Computed properties of Ti2NiCN2 (P3m1)

This crystal was modelled from Ti2SnCN2 (P3m1; itself made from TiN by substitution) by replacing Sn by Ni.

The geometry is from PBEsol (VASP, 520 eV cutoff) under symmetry constraints. Values from the machine-learned potential MACE-MPA-0 follow a separate relaxation.

Computing times, on virtual CPUs of a shared server
Method | k-points | One run
PBEsol (VASP) | 14×14×5 | 2 min on 1 CPU
MACE-MPA-0 | n/a | under 1 s on 1 CPU
One run is the wall time to compute the 6-atom cell from scratch, at fixed geometry with those k-points, plus any analysis of its bands, orbitals and charges, which differs between methods.

A machine-learned potential finds that this structure, once disturbed, distorts and gains at least 101 meV per atom. The density of states is a broadened average over interpolated bands, and can be 20% or more from the value at the Fermi level itself. The properties listed below are for a state with no moment on Ni. The formation energy's elemental references include diamond-cubic C.

data_Ti2NiCN2
_symmetry_space_group_name_H-M 'P3m1'
_symmetry_Int_Tables_number 156
_cell_length_a 2.997
_cell_length_b 2.997
_cell_length_c 7.551
_cell_angle_alpha 90
_cell_angle_beta 90
_cell_angle_gamma 120
loop_
_atom_site_label
_atom_site_fract_x
_atom_site_fract_y
_atom_site_fract_z
C1 0.6667 0.3333 0.8254
N1 0.3333 0.6667 0.1561
N2 0 0 0.456
Ti1 0 0 0.9976
Ti2 0.6667 0.3333 0.3379
Ni1 0.3333 0.6667 0.7272

Property | PBEsol | MACE-MPA-0
Formation energy (eV/atom) | −0.870 | −0.795
Volume per atom (Å³) | 9.79 | 9.32
Density of states at E_F (states/eV per atom) | 0.51 | n/a

It has no band gap in PBEsol, and the states at the Fermi level are mainly Ni d and Ti d.

At 0 K, MACE-MPA-0 finds it unstable against strain.